Computed properties of Co2Cu3In5 (P3m1)

Co2Cu3In5 was derived from Ni2Cu3In5 (P3m1; itself made from In by substitution) by replacing Ni by Co.

How was it computed?
PBEsol: plane-wave DFT (VASP), gave the structure
PET-OMat-S: machine-learned potential, relaxed for itself
r2SCAN: meta-GGA DFT (VASP), at the PBEsol geometry

Computing times, on virtual CPUs of a shared Intel Xeon server
Method | k-points | One run
PBEsol (VASP) | 12×12×2 | not given
r2SCAN (VASP) | 12×12×2 | not given
PET-OMat-S | n/a | under 1 s on 1 CPU
PBEsol+DMFT (w2dynamics) | 12×12×2 | 8.7 min on 16 CPUs
One run is the wall time to compute the 10-atom cell from scratch, at fixed geometry with those k-points, plus any analysis of its bands, orbitals and charges, which differs between methods. DMFT's k-points and times are for primitive cells, which can have fewer atoms, and one run covers its bands and all the iterations of its loop.

A machine-learned potential finds that this structure, once disturbed, distorts and gains at least 135 meV per atom. In a related crystal, the density of states at E_F still moved on a denser k-mesh. The density of states is a broadened average over interpolated bands, and can be 20% or more from the value at the Fermi level itself. The spins were started parallel, and another order may lie lower.

Where are the atoms?
The crystal is trigonal (P3m1). Its primitive cell in fractional coordinates:
a, b, c = 3.052, 3.052, 21.249 Å; α, β, γ = 90°, 90°, 120°
Co 0.3333 0.6667 0.4773
Co 0.3333 0.6667 0.6621
Cu 0.3333 0.6667 0.0104
Cu 0.3333 0.6667 0.8506
Cu 0.6667 0.3333 0.9306
In 0.6667 0.3333 0.1096
In 0.3333 0.6667 0.2503
In 0.6667 0.3333 0.3859
In 0.6667 0.3333 0.5697
In 0.6667 0.3333 0.7536

What does the calculation predict?
Property | Method and value
Formation energy (eV/atom) | PBEsol gives 0.259, PET-OMat-S gives 0.253
Spin moment per atom (μB) | PBEsol gives 0.13, r2SCAN gives 0.26
Volume per atom (Å³) | PBEsol gives 17.14, PET-OMat-S gives 18.21
Density of states at E_F (states/eV per atom) | PBEsol gives 0.62, r2SCAN gives 0.50

It has no band gap in PBEsol, and the states at the Fermi level are mainly Co d. In Quantum ESPRESSO, PBEsol converged to another spin state. Dynamical mean-field theory (PBEsol+DMFT in w2dynamics; U = 7.3 eV and J = 0.88 eV on Co d) describes the paramagnet at 600 K. Such results depend on U and J. The paramagnet is a Fermi liquid. It has a mass enhancement of 2.0 and no large unscreened d moment.

What is known of its stability?
At 0 K, PET-OMat-S finds a vibration that is very soft or unstable. In PBEsol it is unstable against its elements.